Relaxed structures: Ge3N4

One point defect at a time was put into Ge3N4: N vacancy; Ge vacancy; F interstitial. The perfect cell has 28 atoms. Its lattice was held, and the atoms relaxed.

A neutral N vacancy in Ge3N4 (I-43d), 28-atom cell, spin-polarized, relaxed in PBEsol (VASP):
{"group": "R3", "cell": {"a": 9.628, "c": 11.791}, "sites": [["Ge", "9b", 0.1642, 0.7069, 0.2083], ["Ge", "9b", 0.165, 0.4578, 0.9593], ["Ge", "9b", 0.1665, 0.7087, 0.7079], ["Ge", "9b", 0.1741, 0.4692, 0.4568], ["N", "3a", 0, 0, 0.0185], ["N", "3a", 0, 0, 0.2791], ["N", "3a", 0, 0, 0.5369], ["N", "9b", 0.1474, 0.3534, 0.8242], ["N", "9b", 0.1484, 0.7974, 0.0745], ["N", "9b", 0.1511, 0.3521, 0.325], ["N", "9b", 0.1523, 0.7996, 0.5739]]}

A neutral Ge vacancy in Ge3N4 (I-43d), 28-atom cell, spin-polarized, relaxed in PBEsol (VASP):
{"group": "P-4", "cell": {"a": 6.808, "c": 6.808}, "sites": [["Ge", "1d", 0.5, 0.5, 0.5], ["Ge", "2g", 0, 0.5, 0.2483], ["Ge", "4h", 0.1226, 0.7519, 0.6298], ["Ge", "4h", 0.2432, 0.3756, 0.8719], ["N", "4h", 0.0173, 0.2331, 0.8576], ["N", "4h", 0.0174, 0.2697, 0.3946], ["N", "4h", 0.219, 0.5353, 0.0918], ["N", "4h", 0.2826, 0.5336, 0.6531]]}

A neutral F interstitial in Ge3N4 (I-43d), 28-atom cell, spin-polarized, relaxed in PBEsol (VASP):
{"group": "P-4", "cell": {"a": 6.808, "c": 6.808}, "sites": [["F", "1b", 0, 0, 0.5], ["Ge", "1a", 0, 0, 0], ["Ge", "1d", 0.5, 0.5, 0.5], ["Ge", "2g", 0, 0.5, 0.7618], ["Ge", "4h", 0.1238, 0.7494, 0.3813], ["Ge", "4h", 0.25, 0.375, 0.1269], ["N", "4h", 0.0309, 0.219, 0.1576], ["N", "4h", 0.0464, 0.3053, 0.5914], ["N", "4h", 0.2213, 0.5322, 0.9103], ["N", "4h", 0.282, 0.53, 0.344]]}
